Relaxed structures: Te2O3F2

In Te2O3F2, a fraction x of the F atoms was replaced by Cl. Every composition used one cell of 14 atoms with 4 of these sites, and the atoms and the lattice relaxed.

Te2O3F2 (P-1), relaxed in HSE06+D3 (VASP):
{"group": "P-1", "cell": {"a": 5.225, "b": 6.23, "c": 6.981, "alpha": 99.01, "beta": 109.61, "gamma": 92.98}, "sites": [["F", "2i", 0.1627, 0.446, 0.7105], ["F", "2i", 0.4077, 0.7971, 0.5371], ["O", "2i", 0.0352, 0.8611, 0.7166], ["O", "2i", 0.14, 0.6805, 0.0648], ["O", "2i", 0.3852, 0.1486, 0.065], ["Te", "2i", 0.1065, 0.4054, 0.2069], ["Te", "2i", 0.3733, 0.0183, 0.7634]]}

Te4O6ClF3 (P1), relaxed in rev-vdW-DF2 (VASP):
14
Lattice="5.1302 0.0599 0.1007 -0.3064 0.0021 -6.4735 -2.3196 6.5443 1.1232" pbc="T T T"
Te 2.329 1.642 -5.988
O -1.796 4.683 -4.885
F 0.681 3.484 -4.514
O 0.308 0.492 -4.372
O 0.774 6.164 -4.315
F 3.333 1.99 -3.121
Te 2.42 5.31 -3.03
Te -0.112 1.355 -2.394
Cl -0.585 4.547 -1.993
O 2.023 6.191 -1.005
O 1.803 0.426 -0.774
F 1.84 3.049 -0.7
O 4.288 1.879 -0.438
Te 0.223 5.032 0.781

Te4O6ClF3 (P1), relaxed in r2SCAN+D3(BJ) (VASP):
14
Lattice="5.1294 0.0612 0.1175 -0.3265 0.0047 -6.5241 -2.3132 6.4958 1.1218" pbc="T T T"
Te 2.352 1.62 -6.065
O -1.794 4.681 -4.874
F 0.616 3.467 -4.561
O 0.232 0.494 -4.409
O 0.779 6.1 -4.385
F 3.349 1.991 -3.099
Te 2.422 5.272 -3.033
Te -0.128 1.338 -2.443
Cl -0.621 4.562 -2.027
O 2.035 6.155 -1.028
O 1.818 0.412 -0.734
F 1.87 3.005 -0.669
O 4.282 1.847 -0.494
Te 0.214 4.988 0.828

Te2O3ClF (P1), relaxed in rev-vdW-DF2 (VASP):
14
Lattice="5.1502 0.04 0.1176 -0.324 -0.2898 -6.4107 -2.3575 7.5061 1.3989" pbc="T T T"
Te 2.273 1.143 -5.928
O -1.793 5.297 -4.406
O 0.518 0.195 -4.277
F 0.678 4.154 -4.151
O 0.67 6.77 -4.095
Cl 3.25 2.187 -3.36
Te 2.595 5.991 -2.497
Te 0.072 1.193 -2.219
F -0.91 5.381 -1.724
O 1.724 0.362 -0.919
Cl 1.635 3.591 -0.741
O 2.114 6.969 -0.605
O 4.278 1.779 -0.416
Te 0.177 5.782 1.079

Te2O3ClF (P1), relaxed in r2SCAN+D3(BJ) (VASP):
14
Lattice="5.1338 0.0538 0.1439 -0.3546 -0.277 -6.5001 -2.3221 7.4447 1.3932" pbc="T T T"
Te 2.256 1.156 -6.052
O -1.788 5.292 -4.42
O 0.469 0.197 -4.318
F 0.644 4.156 -4.235
O 0.657 6.74 -4.214
Cl 3.26 2.149 -3.352
Te 2.593 5.973 -2.507
Te 0.058 1.187 -2.273
F -0.92 5.336 -1.818
O 1.705 0.379 -0.877
Cl 1.665 3.557 -0.721
O 2.185 6.926 -0.614
O 4.251 1.753 -0.465
Te 0.164 5.75 1.126

Te4O6Cl3F (P1), relaxed in rev-vdW-DF2 (VASP):
14
Lattice="5.2676 0.0672 0.226 -0.4597 -0.2947 -6.5888 -2.3519 7.5804 1.3882" pbc="T T T"
Te 2.174 1.194 -6.064
O -1.862 5.399 -4.564
O 0.384 0.227 -4.419
F 0.679 4.278 -4.26
O 0.643 6.908 -4.168
Cl 3.355 2.254 -3.379
Te 2.568 6.124 -2.608
Te -0.066 1.192 -2.32
Cl -0.79 5.166 -1.666
O 1.787 0.364 -0.807
Cl 1.611 3.509 -0.701
O 2.107 7.087 -0.618
O 4.306 1.823 -0.411
Te 0.295 5.945 1.162

Te4O6Cl3F (P1), relaxed in r2SCAN+D3(BJ) (VASP):
14
Lattice="5.294 0.1012 0.2693 -0.5145 -0.2978 -6.6699 -2.3029 7.5355 1.3879" pbc="T T T"
Te 2.168 1.201 -6.173
Te -0.167 5.647 -5.441
O -1.819 5.397 -4.551
O 0.314 0.21 -4.446
F 0.679 4.3 -4.298
O 0.67 6.891 -4.25
Cl 3.387 2.273 -3.382
Te 2.622 6.109 -2.584
Te -0.117 1.176 -2.416
Cl -0.8 5.153 -1.685
O 1.811 0.359 -0.745
Cl 1.616 3.457 -0.685
O 2.161 7.084 -0.63
O 4.296 1.818 -0.473

Te2O3Cl2 (P-1), relaxed in HSE06+D3 (VASP):
{"group": "P-1", "cell": {"a": 5.757, "b": 6.848, "c": 8.287, "alpha": 103.07, "beta": 103.9, "gamma": 101.46}, "sites": [["Cl", "2i", 0.1442, 0.3599, 0.6964], ["Cl", "2i", 0.4929, 0.2354, 0.4358], ["O", "2i", 0.1032, 0.8047, 0.7572], ["O", "2i", 0.1586, 0.6741, 0.051], ["O", "2i", 0.3836, 0.1268, 0.0492], ["Te", "2i", 0.0664, 0.4256, 0.173], ["Te", "2i", 0.4178, 0.993, 0.8066]]}

Te2O3Cl2 (P-1), relaxed in rev-vdW-DF2 (VASP):
{"group": "P-1", "cell": {"a": 5.519, "b": 6.668, "c": 8.146, "alpha": 102.15, "beta": 105.6, "gamma": 98.75}, "sites": [["Cl", "2i", 0.1737, 0.3867, 0.698], ["Cl", "2i", 0.4823, 0.7593, 0.5426], ["O", "2i", 0.0737, 0.8394, 0.753], ["O", "2i", 0.158, 0.6859, 0.0585], ["O", "2i", 0.3868, 0.1439, 0.0554], ["Te", "2i", 0.083, 0.4049, 0.1748], ["Te", "2i", 0.4149, 0.0104, 0.8013]]}

Te2O3Cl2 (P-1), relaxed in r2SCAN+D3(BJ) (VASP):
{"group": "P-1", "cell": {"a": 5.581, "b": 6.762, "c": 8.11, "alpha": 102.1, "beta": 104.76, "gamma": 100.3}, "sites": [["Cl", "2i", 0.1643, 0.3816, 0.6972], ["Cl", "2i", 0.4928, 0.7626, 0.55], ["O", "2i", 0.0854, 0.8243, 0.7546], ["O", "2i", 0.1546, 0.6812, 0.0548], ["O", "2i", 0.3857, 0.1347, 0.0527], ["Te", "2i", 0.0777, 0.415, 0.1754], ["Te", "2i", 0.4151, 0.0022, 0.8022]]}
